Relaxed structures: WS2

Hydrostatic pressure was applied to WS2. The atoms and the lattice relaxed at each pressure.

WS2 (P63/mmc), relaxed in LDA (SIESTA):
{"group": "P6_3/mmc", "cell": {"a": 3.131, "c": 11.942}, "sites": [["S", "4f", "1/3", "2/3", 0.6186], ["W", "2c", "1/3", "2/3", 0.25]]}

WS2 (P63/mmc), at 2 GPa, relaxed in r2SCAN+D3(BJ) (VASP):
{"group": "P6_3/mmc", "cell": {"a": 3.153, "c": 12.08}, "sites": [["S", "4f", "1/3", "2/3", 0.6207], ["W", "2c", "1/3", "2/3", 0.25]]}

WS2 (P63/mmc), at 2 GPa, relaxed in rev-vdW-DF2 (Quantum ESPRESSO):
{"group": "P6_3/mmc", "cell": {"a": 3.155, "c": 12.069}, "sites": [["S", "4f", "1/3", "2/3", 0.6191], ["W", "2c", "1/3", "2/3", 0.25]]}

WS2 (P63/mmc), at 2 GPa, relaxed in r2SCAN+rVV10 (VASP):
{"group": "P6_3/mmc", "cell": {"a": 3.152, "c": 12.136}, "sites": [["S", "4f", "1/3", "2/3", 0.6212], ["W", "2c", "1/3", "2/3", 0.25]]}

WS2 (P63/mmc), at 2 GPa, relaxed in LDA (SIESTA):
{"group": "P6_3/mmc", "cell": {"a": 3.116, "c": 11.721}, "sites": [["S", "4f", "1/3", "2/3", 0.6159], ["W", "2c", "1/3", "2/3", 0.25]]}

WS2 (P63/mmc), at 4 GPa, relaxed in r2SCAN+D3(BJ) (VASP):
{"group": "P6_3/mmc", "cell": {"a": 3.139, "c": 11.871}, "sites": [["S", "4f", "1/3", "2/3", 0.6183], ["W", "2c", "1/3", "2/3", 0.25]]}

WS2 (P63/mmc), at 4 GPa, relaxed in rev-vdW-DF2 (Quantum ESPRESSO):
{"group": "P6_3/mmc", "cell": {"a": 3.14, "c": 11.86}, "sites": [["S", "4f", "1/3", "2/3", 0.6167], ["W", "2c", "1/3", "2/3", 0.25]]}

WS2 (P63/mmc), at 4 GPa, relaxed in r2SCAN+rVV10 (VASP):
{"group": "P6_3/mmc", "cell": {"a": 3.138, "c": 11.919}, "sites": [["S", "4f", "1/3", "2/3", 0.6187], ["W", "2c", "1/3", "2/3", 0.25]]}

WS2 (P63/mmc), at 4 GPa, relaxed in LDA (SIESTA):
{"group": "P6_3/mmc", "cell": {"a": 3.102, "c": 11.569}, "sites": [["S", "4f", "1/3", "2/3", 0.614], ["W", "2c", "1/3", "2/3", 0.25]]}

WS2 (P63/mmc), at 6 GPa, relaxed in r2SCAN+D3(BJ) (VASP):
{"group": "P6_3/mmc", "cell": {"a": 3.125, "c": 11.716}, "sites": [["S", "4f", "1/3", "2/3", 0.6165], ["W", "2c", "1/3", "2/3", 0.25]]}

WS2 (P63/mmc), at 6 GPa, relaxed in rev-vdW-DF2 (Quantum ESPRESSO):
{"group": "P6_3/mmc", "cell": {"a": 3.125, "c": 11.704}, "sites": [["S", "4f", "1/3", "2/3", 0.6148], ["W", "2c", "1/3", "2/3", 0.25]]}

WS2 (P63/mmc), at 6 GPa, relaxed in r2SCAN+rVV10 (VASP):
{"group": "P6_3/mmc", "cell": {"a": 3.124, "c": 11.757}, "sites": [["S", "4f", "1/3", "2/3", 0.6168], ["W", "2c", "1/3", "2/3", 0.25]]}

WS2 (P63/mmc), at 6 GPa, relaxed in LDA (SIESTA):
{"group": "P6_3/mmc", "cell": {"a": 3.089, "c": 11.456}, "sites": [["S", "4f", "1/3", "2/3", 0.6126], ["W", "2c", "1/3", "2/3", 0.25]]}
